Relaxed structures: Zr3TiN4

In Zr3TiN4, one N atom in 16 (next to 1 Ti and 5 Zr) was replaced by C, O or P. All runs used one cell of 32 atoms, in which the atoms and the lattice relaxed.

Zr3TiN4 (I4/mmm), relaxed in BEEF-vdW (VASP):
{"group": "I4/mmm", "cell": {"a": 4.535, "c": 9.061}, "sites": [["N", "4c", 0, 0.5, 0], ["N", "4e", 0, 0, 0.2455], ["Ti", "2a", 0, 0, 0], ["Zr", "2b", 0, 0, 0.5], ["Zr", "4d", 0, 0.5, 0.25]]}

Zr3TiN4 (I4/mmm), relaxed in HSE06 (our DFT code):
{"group": "I4/mmm", "cell": {"a": 4.492, "c": 8.972}, "sites": [["N", "4c", 0, 0.5, 0], ["N", "4e", 0, 0, 0.2453], ["Ti", "2a", 0, 0, 0], ["Zr", "2b", 0, 0, 0.5], ["Zr", "4d", 0, 0.5, 0.25]]}

C substituting for N (next to 1 Ti and 5 Zr) in Zr3TiN4 (I4/mmm), 1 in 16, relaxed in r2SCAN (our DFT code):
{"group": "I4mm", "cell": {"a": 6.401, "c": 18.076}, "sites": [["C", "2a", 0, 0, 0.6224], ["N", "2a", 0, 0, 0.123], ["N", "2a", 0, 0, 0.3761], ["N", "2a", 0, 0, 0.8777], ["N", "4b", 0, 0.5, 0.1268], ["N", "4b", 0, 0.5, 0.3727], ["N", "8c", 0.2491, 0.2491, 0.2502], ["N", "8c", 0.2493, 0.2493, 0.9996], ["Ti", "2a", 0, 0, 0.0025], ["Ti", "2a", 0, 0, 0.5041], ["Ti", "4b", 0, 0.5, 0.2524], ["Zr", "2a", 0, 0, 0.2482], ["Zr", "2a", 0, 0, 0.7479], ["Zr", "4b", 0, 0.5, 0.4986], ["Zr", "8c", 0.249, 0.249, 0.6247], ["Zr", "8c", 0.2498, 0.2498, 0.8748]]}

C substituting for N (next to 1 Ti and 5 Zr) in Zr3TiN4 (I4/mmm), 1 in 16, relaxed in PBEsol (our DFT code):
{"group": "I4mm", "cell": {"a": 6.353, "c": 17.942}, "sites": [["C", "2a", 0, 0, 0.622], ["N", "2a", 0, 0, 0.1226], ["N", "2a", 0, 0, 0.3768], ["N", "2a", 0, 0, 0.8782], ["N", "4b", 0, 0.5, 0.1274], ["N", "4b", 0, 0.5, 0.3724], ["N", "8c", 0.2494, 0.2494, 0.9997], ["N", "8c", 0.2494, 0.2494, 0.2501], ["Ti", "2a", 0, 0, 0.0016], ["Ti", "2a", 0, 0, 0.5029], ["Ti", "4b", 0, 0.5, 0.2514], ["Zr", "2a", 0, 0, 0.2489], ["Zr", "2a", 0, 0, 0.7486], ["Zr", "4b", 0, 0.5, 0.4991], ["Zr", "8c", 0.2495, 0.2495, 0.6248], ["Zr", "8c", 0.2499, 0.2499, 0.8749]]}

C substituting for N (next to 1 Ti and 5 Zr) in Zr3TiN4 (I4/mmm), 1 in 16, relaxed in BEEF-vdW (VASP):
{"group": "I4mm", "cell": {"a": 6.425, "c": 18.15}, "sites": [["C", "2a", 0, 0, 0.6225], ["N", "2a", 0, 0, 0.1231], ["N", "2a", 0, 0, 0.3761], ["N", "2a", 0, 0, 0.8777], ["N", "4b", 0, 0.5, 0.1268], ["N", "4b", 0, 0.5, 0.3728], ["N", "8c", 0.2492, 0.2492, 0.2501], ["N", "8c", 0.2494, 0.2494, 0.9997], ["Ti", "2a", 0, 0, 0.0023], ["Ti", "2a", 0, 0, 0.504], ["Ti", "4b", 0, 0.5, 0.2522], ["Zr", "2a", 0, 0, 0.2483], ["Zr", "2a", 0, 0, 0.7479], ["Zr", "4b", 0, 0.5, 0.4988], ["Zr", "8c", 0.2488, 0.2488, 0.6247], ["Zr", "8c", 0.2498, 0.2498, 0.8748]]}

C substituting for N (next to 1 Ti and 5 Zr) in Zr3TiN4 (I4/mmm), 1 in 16, relaxed in HSE06 (our DFT code):
{"group": "I4mm", "cell": {"a": 6.366, "c": 17.981}, "sites": [["C", "2a", 0, 0, 0.6222], ["N", "2a", 0, 0, 0.1227], ["N", "2a", 0, 0, 0.3758], ["N", "2a", 0, 0, 0.8778], ["N", "4b", 0, 0.5, 0.1266], ["N", "4b", 0, 0.5, 0.3727], ["N", "8c", 0.2491, 0.2491, 0.2501], ["N", "8c", 0.2496, 0.2496, 0.9996], ["Ti", "2a", 0, 0, 0.0041], ["Ti", "2a", 0, 0, 0.5052], ["Ti", "4b", 0, 0.5, 0.254], ["Zr", "2a", 0, 0, 0.2473], ["Zr", "2a", 0, 0, 0.7471], ["Zr", "4b", 0, 0.5, 0.4976], ["Zr", "8c", 0.249, 0.249, 0.6246], ["Zr", "8c", 0.2498, 0.2498, 0.8746]]}

O substituting for N (next to 1 Ti and 5 Zr) in Zr3TiN4 (I4/mmm), 1 in 16, relaxed in r2SCAN (our DFT code):
{"group": "I4mm", "cell": {"a": 6.391, "c": 18.055}, "sites": [["N", "2a", 0, 0, 0.1229], ["N", "2a", 0, 0, 0.3771], ["N", "2a", 0, 0, 0.8768], ["N", "4b", 0, 0.5, 0.1275], ["N", "4b", 0, 0.5, 0.3728], ["N", "8c", 0.2467, 0.2467, 0.5006], ["N", "8c", 0.2482, 0.2482, 0.7499], ["O", "2a", 0, 0, 0.6245], ["Ti", "2a", 0, 0, 0.4908], ["Ti", "2a", 0, 0, 0.9985], ["Ti", "4b", 0, 0.5, 0.2483], ["Zr", "2a", 0, 0, 0.2518], ["Zr", "2a", 0, 0, 0.7541], ["Zr", "4b", 0, 0.5, 0.0012], ["Zr", "8c", 0.2424, 0.2424, 0.1254], ["Zr", "8c", 0.25, 0.25, 0.3751]]}

O substituting for N (next to 1 Ti and 5 Zr) in Zr3TiN4 (I4/mmm), 1 in 16, relaxed in PBEsol (our DFT code):
{"group": "I4mm", "cell": {"a": 6.344, "c": 17.919}, "sites": [["N", "2a", 0, 0, 0.1226], ["N", "2a", 0, 0, 0.3774], ["N", "2a", 0, 0, 0.8772], ["N", "4b", 0, 0.5, 0.1277], ["N", "4b", 0, 0.5, 0.3725], ["N", "8c", 0.2473, 0.2473, 0.5005], ["N", "8c", 0.2486, 0.2486, 0.7499], ["O", "2a", 0, 0, 0.6239], ["Ti", "2a", 0, 0, 0.4918], ["Ti", "2a", 0, 0, 0.9987], ["Ti", "4b", 0, 0.5, 0.2488], ["Zr", "2a", 0, 0, 0.2514], ["Zr", "2a", 0, 0, 0.7537], ["Zr", "4b", 0, 0.5, 0.0009], ["Zr", "8c", 0.2435, 0.2435, 0.1254], ["Zr", "8c", 0.2499, 0.2499, 0.8751]]}

O substituting for N (next to 1 Ti and 5 Zr) in Zr3TiN4 (I4/mmm), 1 in 16, relaxed in BEEF-vdW (VASP):
{"group": "I4mm", "cell": {"a": 6.42, "c": 18.136}, "sites": [["N", "2a", 0, 0, 0.1229], ["N", "2a", 0, 0, 0.3768], ["N", "2a", 0, 0, 0.8769], ["N", "4b", 0, 0.5, 0.1274], ["N", "4b", 0, 0.5, 0.3729], ["N", "8c", 0.2466, 0.2466, 0.5007], ["N", "8c", 0.2482, 0.2482, 0.7498], ["O", "2a", 0, 0, 0.6247], ["Ti", "2a", 0, 0, 0.4903], ["Ti", "2a", 0, 0, 0.9984], ["Ti", "4b", 0, 0.5, 0.2485], ["Zr", "2a", 0, 0, 0.2518], ["Zr", "2a", 0, 0, 0.7544], ["Zr", "4b", 0, 0.5, 0.0011], ["Zr", "8c", 0.2421, 0.2421, 0.1254], ["Zr", "8c", 0.25, 0.25, 0.8751]]}

O substituting for N (next to 1 Ti and 5 Zr) in Zr3TiN4 (I4/mmm), 1 in 16, relaxed in HSE06 (our DFT code):
{"group": "I4mm", "cell": {"a": 6.356, "c": 17.967}, "sites": [["N", "2a", 0, 0, 0.123], ["N", "2a", 0, 0, 0.3772], ["N", "2a", 0, 0, 0.8766], ["N", "4b", 0, 0.5, 0.1275], ["N", "4b", 0, 0.5, 0.3729], ["N", "8c", 0.2462, 0.2462, 0.5007], ["N", "8c", 0.2482, 0.2482, 0.7499], ["O", "2a", 0, 0, 0.6253], ["Ti", "2a", 0, 0, 0.4894], ["Ti", "2a", 0, 0, 0.9974], ["Ti", "4b", 0, 0.5, 0.2468], ["Zr", "2a", 0, 0, 0.2527], ["Zr", "2a", 0, 0, 0.7549], ["Zr", "4b", 0, 0.5, 0.002], ["Zr", "8c", 0.242, 0.242, 0.1254], ["Zr", "8c", 0.25, 0.25, 0.8752]]}

P substituting for N (next to 1 Ti and 5 Zr) in Zr3TiN4 (I4/mmm), 1 in 16, relaxed in r2SCAN (our DFT code):
{"group": "I4mm", "cell": {"a": 6.475, "c": 18.177}, "sites": [["N", "2a", 0, 0, 0.1229], ["N", "2a", 0, 0, 0.3751], ["N", "2a", 0, 0, 0.879], ["N", "4b", 0, 0.5, 0.1278], ["N", "4b", 0, 0.5, 0.3733], ["N", "8c", 0.2454, 0.2454, 0.999], ["N", "8c", 0.2492, 0.2492, 0.2512], ["P", "2a", 0, 0, 0.619], ["Ti", "2a", 0, 0, 0.4896], ["Ti", "2a", 0, 0, 0.9973], ["Ti", "4b", 0, 0.5, 0.2493], ["Zr", "2a", 0, 0, 0.2528], ["Zr", "2a", 0, 0, 0.7554], ["Zr", "4b", 0, 0.5, 0.0009], ["Zr", "8c", 0.2368, 0.2368, 0.1262], ["Zr", "8c", 0.2497, 0.2497, 0.3751]]}

P substituting for N (next to 1 Ti and 5 Zr) in Zr3TiN4 (I4/mmm), 1 in 16, relaxed in PBEsol (our DFT code):
{"group": "I4mm", "cell": {"a": 6.426, "c": 18.043}, "sites": [["N", "2a", 0, 0, 0.1224], ["N", "2a", 0, 0, 0.3751], ["N", "2a", 0, 0, 0.8795], ["N", "4b", 0, 0.5, 0.1282], ["N", "4b", 0, 0.5, 0.3729], ["N", "8c", 0.2465, 0.2465, 0.9992], ["N", "8c", 0.2495, 0.2495, 0.2511], ["P", "2a", 0, 0, 0.6188], ["Ti", "2a", 0, 0, 0.4895], ["Ti", "2a", 0, 0, 0.9979], ["Ti", "4b", 0, 0.5, 0.2497], ["Zr", "2a", 0, 0, 0.2524], ["Zr", "2a", 0, 0, 0.7555], ["Zr", "4b", 0, 0.5, 0.0007], ["Zr", "8c", 0.2366, 0.2366, 0.1261], ["Zr", "8c", 0.2498, 0.2498, 0.3751]]}

P substituting for N (next to 1 Ti and 5 Zr) in Zr3TiN4 (I4/mmm), 1 in 16, relaxed in BEEF-vdW (VASP):
{"group": "I4mm", "cell": {"a": 6.501, "c": 18.253}, "sites": [["N", "2a", 0, 0, 0.1229], ["N", "2a", 0, 0, 0.3749], ["N", "2a", 0, 0, 0.879], ["N", "4b", 0, 0.5, 0.1278], ["N", "4b", 0, 0.5, 0.3734], ["N", "8c", 0.2462, 0.2462, 0.9991], ["N", "8c", 0.2494, 0.2494, 0.2512], ["P", "2a", 0, 0, 0.6188], ["Ti", "2a", 0, 0, 0.4894], ["Ti", "2a", 0, 0, 0.9975], ["Ti", "4b", 0, 0.5, 0.2493], ["Zr", "2a", 0, 0, 0.2527], ["Zr", "2a", 0, 0, 0.7554], ["Zr", "4b", 0, 0.5, 0.0009], ["Zr", "8c", 0.2367, 0.2367, 0.1262], ["Zr", "8c", 0.2497, 0.2497, 0.3751]]}

P substituting for N (next to 1 Ti and 5 Zr) in Zr3TiN4 (I4/mmm), 1 in 16, relaxed in HSE06 (our DFT code):
{"group": "I4mm", "cell": {"a": 6.442, "c": 18.07}, "sites": [["N", "2a", 0, 0, 0.123], ["N", "2a", 0, 0, 0.3752], ["N", "2a", 0, 0, 0.8791], ["N", "4b", 0, 0.5, 0.128], ["N", "4b", 0, 0.5, 0.3734], ["N", "8c", 0.245, 0.245, 0.9991], ["N", "8c", 0.2494, 0.2494, 0.2512], ["P", "2a", 0, 0, 0.6188], ["Ti", "2a", 0, 0, 0.4889], ["Ti", "2a", 0, 0, 0.9965], ["Ti", "4b", 0, 0.5, 0.2481], ["Zr", "2a", 0, 0, 0.2533], ["Zr", "2a", 0, 0, 0.7559], ["Zr", "4b", 0, 0.5, 0.0017], ["Zr", "8c", 0.2362, 0.2362, 0.1262], ["Zr", "8c", 0.2496, 0.2496, 0.3752]]}
